Computed properties of Ca9Te2Se (C2/m)

Ca9Te2Se was modelled from Ba3Se (R-3m) by replacing 66.7% of the Se by Te in an ordered pattern, then replacing Ba by Ca.

Method
We optimised the atoms and lattice with plane-wave r2SCAN, keeping the symmetry. For comparison we relaxed it with the hybrid HSE06, PBEsol and the machine-learned potential MACE-MPA-0.

Computing times, on virtual CPUs of a shared AMD EPYC server
Method | k-points | One run
r2SCAN | 5×5×3 | 2.4 min on 1 CPU
PBEsol | 5×5×3 | 68 s on 1 CPU
r2SCAN+SOC | 5×5×3 | 2 min on 4 CPUs
HSE06 | 5×5×3 | 3.6 min on 12 CPUs
MACE-MPA-0 | n/a | under 1 s on 1 CPU
One run is the wall time to compute the 12-atom cell from scratch, at fixed geometry with those k-points, plus any analysis of its bands, orbitals and charges, which differs between methods.

HSE06 tends to make a metal's bands too wide and its moments too large, so a GGA is often nearer to measurement. The density of states is a broadened average over interpolated bands, and can be 20% or more from the value at the Fermi level itself.

Properties
Property | Method and value
Formation energy (eV/atom) | r2SCAN gives −0.891, HSE06 gives −0.853, PBEsol gives −0.768, MACE-MPA-0 gives −0.772
Volume per atom (Å³) | r2SCAN gives 38.86, HSE06 gives 39.20, PBEsol gives 37.01, MACE-MPA-0 gives 39.20
Bulk modulus (GPa) | PBEsol gives 23, MACE-MPA-0 gives 21
Density of states within 0.4 eV of E_F (states/eV per atom) | r2SCAN gives 0.68, HSE06 gives 0.52, PBEsol gives 0.81
Shear modulus (GPa) | PBEsol gives 10, MACE-MPA-0 gives 9
Debye temperature from elasticity (K) | PBEsol gives 198, MACE-MPA-0 gives 184

It has no band gap in r2SCAN. It has none in HSE06 either.

Stability
At 0 K, r2SCAN finds no imaginary vibration at the zone centre.

Structure
{"space_group": "C2/m (No. 12)", "abc_angstrom": [7.231, 12.521, 10.58], "angles": [90, 103.17, 90], "sites": [["Te", "4h", 0, 0.3333, 0.5], ["Se", "2c", 0, 0, 0.5], ["Ca", "4g", 0, 0.1663, 0], ["Ca", "2b", 0, 0.5, 0], ["Ca", "8j", 0.2802, 0.3413, 0.3168], ["Ca", "4i", 0.2564, 0, 0.3173]]}